Relaxed structures: Co3O4

A uniaxial stress strained Co3O4 along [001]. Positive strain is tensile. The atoms and the rest of the lattice relaxed, so that the only stress is the imposed one.

Co3O4 (Fd-3m), -1.5% uniaxial strain along [001], relaxed in PBE (VASP) (doubtful):
{"group": "I4_1/amd", "origin": 2, "cell": {"a": 5.718, "c": 7.915}, "sites": [["Co", "4b", 0, 0.25, 0.375], ["Co", "8c", 0, 0, 0], ["O", "16h", 0, 0.0225, 0.7568]]}

Co3O4 (Fd-3m), -0.75% uniaxial strain along [001], relaxed in PBE (VASP) (doubtful):
{"group": "Fddd", "origin": 2, "cell": {"a": 7.975, "b": 8.055, "c": 8.064}, "sites": [["Co", "8a", 0.125, 0.125, 0.125], ["Co", "16d", 0, 0, 0.5], ["O", "32h", 0.0083, 0.0104, 0.7393]]}

Co3O4 (Fd-3m), +0.75% uniaxial strain along [001], relaxed in PBE (VASP) (doubtful):
{"group": "I4_1/amd", "origin": 2, "cell": {"a": 5.661, "c": 8.096}, "sites": [["Co", "4a", 0, 0.25, 0.875], ["Co", "8d", 0, 0, 0.5], ["O", "16h", 0, 0.0183, 0.2613]]}

Co3O4 (Fd-3m), +1.5% uniaxial strain along [001], relaxed in PBE (VASP) (doubtful):
{"group": "Fddd", "origin": 2, "cell": {"a": 7.978, "b": 7.979, "c": 8.156}, "sites": [["Co", "8a", 0.125, 0.125, 0.125], ["Co", "16d", 0, 0, 0.5], ["O", "32h", 0.0084, 0.0084, 0.7374]]}

Co3O4 (Fd-3m), +1.5% uniaxial strain along [001], other dimensions held, relaxed in PBE (VASP) (doubtful):
{"group": "Fddd", "origin": 2, "cell": {"a": 8.029, "b": 8.036, "c": 8.156}, "sites": [["Co", "8a", 0.125, 0.125, 0.125], ["Co", "16d", 0, 0, 0.5], ["O", "32h", 0.009, 0.0092, 0.7382]]}
